Relaxed structures: Pb3S2Br2

The outermost plane of Br on both faces of a (001) film of Pb3S2Br2 was replaced by Cl or I. The film has 7 atoms in its cell. They relaxed, at the in-plane lattice that an earlier step gave it.

A (001) film of Pb3S2Br2, about 8 Å thick (on the ordered crystal's own axes), relaxed in PBEsol (GPAW):
7
Lattice="4.172 0 0 -2.086 6.9072 0 0 0 18.6204" pbc="T T F"
Br 0 2.293 6.573
Pb 2.086 4.32 7.543
S 0 5.997 8.704
Pb 0 1.081 9.31
S 2.086 3.072 9.917
Pb 0 4.749 11.077
Br 2.086 6.775 12.048

A (001) film of Pb3S2Br2, about 8 Å thick (on the ordered crystal's own axes), relaxed in r2SCAN (VASP):
7
Lattice="4.172 0 0 -2.086 6.9072 0 0 0 18.6204" pbc="T T F"
Br 0 2.246 6.524
Pb 2.086 4.329 7.493
S 0 5.972 8.73
Pb 0 1.081 9.31
S 2.086 3.096 9.89
Pb 0 4.74 11.128
Br 2.086 6.823 12.096

A (001) film of Pb3S2Br2, about 8 Å thick (on the ordered crystal's own axes), with Cl for the outermost Br, relaxed in PBEsol (GPAW):
7
Lattice="4.172 0 0 -2.086 6.9072 0 0 0 18.4753" pbc="T T F"
Cl 0 2.386 6.693
Pb 2.086 4.286 7.482
S 0 5.996 8.602
Pb 0 1.081 9.238
S 2.086 3.073 9.873
Pb 0 4.783 10.993
Cl 2.086 6.683 11.783

A (001) film of Pb3S2Br2, about 8 Å thick (on the ordered crystal's own axes), with Cl for the outermost Br, relaxed in r2SCAN (VASP):
7
Lattice="4.172 0 0 -2.086 6.9072 0 0 0 18.4753" pbc="T T F"
Cl 0 2.342 6.644
Pb 2.086 4.292 7.433
S 0 5.974 8.627
Pb 0 1.081 9.238
S 2.086 3.095 9.849
Pb 0 4.777 11.042
Cl 2.086 6.727 11.831

A (001) film of Pb3S2Br2, about 8 Å thick (on the ordered crystal's own axes), with I for the outermost Br, relaxed in PBEsol (GPAW):
7
Lattice="4.172 0 0 -2.086 6.9072 0 0 0 18.4753" pbc="T T F"
I 0 2.178 6.249
Pb 2.086 4.367 7.457
S 0 5.998 8.672
Pb 0 1.081 9.238
S 2.086 3.071 9.803
Pb 0 4.702 11.018
I 2.086 6.891 12.227

A (001) film of Pb3S2Br2, about 8 Å thick (on the ordered crystal's own axes), with I for the outermost Br, relaxed in r2SCAN (VASP):
7
Lattice="4.172 0 0 -2.086 6.9072 0 0 0 18.4753" pbc="T T F"
I 0 2.123 6.194
Pb 2.086 4.378 7.406
S 0 5.973 8.699
Pb 0 1.081 9.238
S 2.086 3.096 9.776
Pb 0 4.691 11.069
I 0 0.039 12.281
